Relaxed structures: BaMoO3

A uniaxial stress strained BaMoO3 along [111]. Positive strain is tensile. The atoms and the rest of the lattice relaxed, so that the only stress is the imposed one.

BaMoO3 (Pm-3m), relaxed in SG4 (VASP):
{"group": "Pm-3m", "cell": {"a": 4.009}, "sites": [["Ba", "1a", 0, 0, 0], ["Mo", "1b", 0.5, 0.5, 0.5], ["O", "3c", 0, 0.5, 0.5]]}

BaMoO3 (Pm-3m), relaxed in HSE12s+SOC (our DFT code):
{"group": "Pm-3m", "cell": {"a": 4.004}, "sites": [["Ba", "1a", 0, 0, 0], ["Mo", "1b", 0.5, 0.5, 0.5], ["O", "3c", 0, 0.5, 0.5]]}

BaMoO3 (Pm-3m), -1% uniaxial strain along [111], relaxed in r2SCAN (our DFT code):
{"group": "R-3m", "cell": {"a": 5.728, "c": 6.925}, "sites": [["Ba", "3a", 0, 0, 0], ["Mo", "3b", 0, 0, 0.5], ["O", "9e", 0, 0.5, 0]]}

BaMoO3 (Pm-3m), -1% uniaxial strain along [111], relaxed in PBEsol (VASP):
{"group": "R-3m", "cell": {"a": 5.69, "c": 6.878}, "sites": [["Ba", "3a", 0, 0, 0], ["Mo", "3b", 0, 0, 0.5], ["O", "9e", 0, 0.5, 0]]}

BaMoO3 (Pm-3m), -1% uniaxial strain along [111], relaxed in SG4 (VASP):
{"group": "R-3m", "cell": {"a": 5.687, "c": 6.874}, "sites": [["Ba", "3a", 0, 0, 0], ["Mo", "3b", 0, 0, 0.5], ["O", "9e", 0, 0.5, 0]]}

BaMoO3 (Pm-3m), -1% uniaxial strain along [111], relaxed in LAK (VASP):
{"group": "R-3m", "cell": {"a": 5.801, "c": 7.013}, "sites": [["Ba", "3a", 0, 0, 0], ["Mo", "3b", 0, 0, 0.5], ["O", "9e", 0, 0.5, 0]]}

BaMoO3 (Pm-3m), -1% uniaxial strain along [111], relaxed in HSE06 (our DFT code):
{"group": "R-3m", "cell": {"a": 5.697, "c": 6.886}, "sites": [["Ba", "3a", 0, 0, 0], ["Mo", "3b", 0, 0, 0.5], ["O", "9e", 0, 0.5, 0]]}

BaMoO3 (Pm-3m), -1% uniaxial strain along [111], relaxed in HSE12s+SOC (our DFT code):
{"group": "R-3m", "cell": {"a": 5.682, "c": 6.866}, "sites": [["Ba", "3a", 0, 0, 0], ["Mo", "3b", 0, 0, 0.5], ["O", "9e", 0, 0.5, 0]]}

BaMoO3 (Pm-3m), -2% uniaxial strain along [111], relaxed in r2SCAN (our DFT code):
{"group": "R-3m", "cell": {"a": 5.746, "c": 6.855}, "sites": [["Ba", "3a", 0, 0, 0], ["Mo", "3b", 0, 0, 0.5], ["O", "9e", 0, 0.5, 0]]}

BaMoO3 (Pm-3m), -2% uniaxial strain along [111], relaxed in PBEsol (VASP):
{"group": "R-3m", "cell": {"a": 5.708, "c": 6.809}, "sites": [["Ba", "3a", 0, 0, 0], ["Mo", "3b", 0, 0, 0.5], ["O", "9e", 0, 0.5, 0]]}

BaMoO3 (Pm-3m), -2% uniaxial strain along [111], relaxed in SG4 (VASP):
{"group": "R-3m", "cell": {"a": 5.704, "c": 6.804}, "sites": [["Ba", "3a", 0, 0, 0], ["Mo", "3b", 0, 0, 0.5], ["O", "9e", 0, 0.5, 0]]}

BaMoO3 (Pm-3m), -2% uniaxial strain along [111], relaxed in LAK (VASP):
{"group": "R-3m", "cell": {"a": 5.818, "c": 6.942}, "sites": [["Ba", "3a", 0, 0, 0], ["Mo", "3b", 0, 0, 0.5], ["O", "9e", 0, 0.5, 0]]}

BaMoO3 (Pm-3m), -2% uniaxial strain along [111], relaxed in HSE06 (our DFT code):
{"group": "R-3m", "cell": {"a": 5.715, "c": 6.816}, "sites": [["Ba", "3a", 0, 0, 0], ["Mo", "3b", 0, 0, 0.5], ["O", "9e", 0, 0.5, 0]]}

BaMoO3 (Pm-3m), -2% uniaxial strain along [111], relaxed in HSE12s+SOC (our DFT code):
{"group": "R-3m", "cell": {"a": 5.701, "c": 6.797}, "sites": [["Ba", "3a", 0, 0, 0], ["Mo", "3b", 0, 0, 0.5], ["O", "9e", 0, 0.5, 0]]}

BaMoO3 (Pm-3m), -3% uniaxial strain along [111], relaxed in r2SCAN (our DFT code):
{"group": "R-3m", "cell": {"a": 5.763, "c": 6.785}, "sites": [["Ba", "3a", 0, 0, 0], ["Mo", "3b", 0, 0, 0.5], ["O", "9e", 0, 0.5, 0]]}

BaMoO3 (Pm-3m), -3% uniaxial strain along [111], relaxed in PBEsol (VASP):
{"group": "R-3m", "cell": {"a": 5.726, "c": 6.739}, "sites": [["Ba", "3a", 0, 0, 0], ["Mo", "3b", 0, 0, 0.5], ["O", "9e", 0, 0.5, 0]]}

BaMoO3 (Pm-3m), -3% uniaxial strain along [111], relaxed in SG4 (VASP):
{"group": "R-3m", "cell": {"a": 5.723, "c": 6.735}, "sites": [["Ba", "3a", 0, 0, 0], ["Mo", "3b", 0, 0, 0.5], ["O", "9e", 0, 0.5, 0]]}

BaMoO3 (Pm-3m), -3% uniaxial strain along [111], relaxed in LAK (VASP):
{"group": "R-3m", "cell": {"a": 5.835, "c": 6.871}, "sites": [["Ba", "3a", 0, 0, 0], ["Mo", "3b", 0, 0, 0.5], ["O", "9e", 0, 0.5, 0]]}

BaMoO3 (Pm-3m), -3% uniaxial strain along [111], relaxed in HSE06 (our DFT code):
{"group": "R-3m", "cell": {"a": 5.734, "c": 6.746}, "sites": [["Ba", "3a", 0, 0, 0], ["Mo", "3b", 0, 0, 0.5], ["O", "9e", 0, 0.5, 0]]}

BaMoO3 (Pm-3m), -3% uniaxial strain along [111], relaxed in HSE12s+SOC (our DFT code):
{"group": "R-3m", "cell": {"a": 5.72, "c": 6.727}, "sites": [["Ba", "3a", 0, 0, 0], ["Mo", "3b", 0, 0, 0.5], ["O", "9e", 0, 0.5, 0]]}

BaMoO3 (Pm-3m), -3% uniaxial strain along [111], other dimensions held, relaxed in r2SCAN (our DFT code):
{"group": "R-3m", "cell": {"a": 5.711, "c": 6.785}, "sites": [["Ba", "3a", 0, 0, 0], ["Mo", "3b", 0, 0, 0.5], ["O", "9e", 0, 0.5, 0]]}

BaMoO3 (Pm-3m), -3% uniaxial strain along [111], other dimensions held, relaxed in PBEsol (VASP):
{"group": "R-3m", "cell": {"a": 5.673, "c": 6.739}, "sites": [["Ba", "3a", 0, 0, 0], ["Mo", "3b", 0, 0, 0.5], ["O", "9e", 0, 0.5, 0]]}

BaMoO3 (Pm-3m), -3% uniaxial strain along [111], other dimensions held, relaxed in SG4 (VASP):
{"group": "R-3m", "cell": {"a": 5.669, "c": 6.735}, "sites": [["Ba", "3a", 0, 0, 0], ["Mo", "3b", 0, 0, 0.5], ["O", "9e", 0, 0.5, 0]]}

BaMoO3 (Pm-3m), -3% uniaxial strain along [111], other dimensions held, relaxed in LAK (VASP):
{"group": "R-3m", "cell": {"a": 5.784, "c": 6.871}, "sites": [["Ba", "3a", 0, 0, 0], ["Mo", "3b", 0, 0, 0.5], ["O", "9e", 0, 0.5, 0]]}

BaMoO3 (Pm-3m), -3% uniaxial strain along [111], other dimensions held, relaxed in HSE06 (our DFT code):
{"group": "R-3m", "cell": {"a": 5.679, "c": 6.746}, "sites": [["Ba", "3a", 0, 0, 0], ["Mo", "3b", 0, 0, 0.5], ["O", "9e", 0, 0.5, 0]]}

BaMoO3 (Pm-3m), -3% uniaxial strain along [111], other dimensions held, relaxed in HSE12s+SOC (our DFT code):
{"group": "R-3m", "cell": {"a": 5.663, "c": 6.727}, "sites": [["Ba", "3a", 0, 0, 0], ["Mo", "3b", 0, 0, 0.5], ["O", "9e", 0, 0.5, 0]]}
